Orthorhombic Zr3NbTi2Ge4 from first principles

This crystal was derived from Zr2TiSi2 (P4/mbm) by replacing Si by Ge, then replacing 25% of the Zr by Nb in an ordered pattern.

How was it computed?
Structure relaxed by r2SCAN in the program VASP. Relaxed separately: PBEsol (Quantum ESPRESSO) and the machine-learned potential SevenNet-0.

Computing times, on virtual CPUs of a shared AMD EPYC server
Method | k-points | One run
r2SCAN (VASP) | 5×5×8 | not given
r2SCAN (GPAW) | 5×5×8 | 2.8 min on 8 CPUs
PBEsol (Quantum ESPRESSO) | 5×5×8 | not given
TPSS (VASP) | 5×5×8 | not given
MS1 (VASP) | 5×5×8 | not given
SevenNet-0 | n/a | under 1 s on 1 CPU
PBEsol+DMFT (w2dynamics) | 10×6×6 | not given
One run is the wall time to compute the 10-atom cell from scratch, at fixed geometry with those k-points, plus any analysis of its bands, orbitals and charges, which differs between methods. DMFT's k-points and times are for primitive cells, which can have fewer atoms, and one run covers its bands and all the iterations of its loop.

The density of states is a broadened average over interpolated bands, and can be 20% or more from the value at the Fermi level itself.

Where are the atoms?
The crystal is orthorhombic (Amm2). Its primitive cell in fractional coordinates:
a, b, c = 6.928, 6.928, 3.729 Å; α, β, γ = 90°, 90°, 90.4°
Ge 0.363 0.863 0.5
Ge 0.6314 0.1314 0.5
Ge 0.1341 0.3736 0.5
Ge 0.8736 0.6341 0.5
Ti 0.0017 0.9983 0.5
Ti 0.4983 0.5017 0.5
Nb 0.1698 0.6698 0
Zr 0.8315 0.3315 0
Zr 0.3271 0.1694 0
Zr 0.6694 0.8271 0

What does the calculation predict?
Property | Method and value
Formation energy (eV/atom) | r2SCAN gives −0.782, PBEsol gives −0.790, SevenNet-0 gives −0.726
Volume per atom (Å³) | r2SCAN gives 17.90, PBEsol gives 17.44, SevenNet-0 gives 18.35
Bulk modulus (GPa) | SevenNet-0 gives 132
Density of states within 0.4 eV of E_F (states/eV per atom) | r2SCAN gives 0.71, PBEsol gives 0.76

It has no band gap in r2SCAN, and the states at the Fermi level are mainly Ti d and Zr d. Dynamical mean-field theory (PBEsol+DMFT in w2dynamics; U = 3 eV and J = 0.48 eV on Nb d; U = 3.7 eV and J = 0.57 eV on Ti d) describes the paramagnet at 600 K. Such results depend on U and J. The paramagnet is a Fermi liquid. It has a mass enhancement of 1.2 and no large unscreened d moment.

What is known of its stability?
At 0 K, SevenNet-0 finds no imaginary vibration in a supercell of 80 atoms. Its r2SCAN energy of mixing from Zr2TiGe2 and Nb2TiGe2 in the P4/mbm structure is +9 meV/atom.